Relaxed structures: Pt2CuIn

The amount of Sn in Pt2CuIn was varied, by putting it in place of one In atom in cells of 32 and 16 atoms. In each cell the atoms and the lattice relaxed.

Pt2CuIn (P4/mmm), relaxed in PBE (VASP):
{"group": "P4/mmm", "cell": {"a": 4.069, "c": 3.833}, "sites": [["Cu", "1a", 0, 0, 0], ["In", "1c", 0.5, 0.5, 0], ["Pt", "2e", 0, 0.5, 0.5]]}

Sn substituting for In in Pt2CuIn (P4/mmm), 12.5% Sn, relaxed in PBE (VASP):
{"group": "I4/mmm", "cell": {"a": 8.144, "c": 15.326}, "sites": [["Cu", "8f", 0.25, 0.25, 0.25], ["Cu", "8h", 0.248, 0.248, 0], ["In", "2a", 0, 0, 0], ["In", "4c", 0, 0.5, 0], ["In", "4d", 0, 0.5, 0.25], ["In", "4e", 0, 0, 0.2497], ["Pt", "16n", 0, 0.2493, 0.3759], ["Pt", "16n", 0, 0.2503, 0.1252], ["Sn", "2b", 0, 0, 0.5]]}

Sn substituting for In in Pt2CuIn (P4/mmm), 25% Sn, relaxed in PBE (VASP):
{"group": "I4/mmm", "cell": {"a": 8.147, "c": 7.665}, "sites": [["Cu", "8h", 0.2472, 0.2472, 0.5], ["In", "2b", 0, 0, 0.5], ["In", "4c", 0, 0.5, 0], ["Pt", "16n", 0, 0.2496, 0.2473], ["Sn", "2a", 0, 0, 0]]}
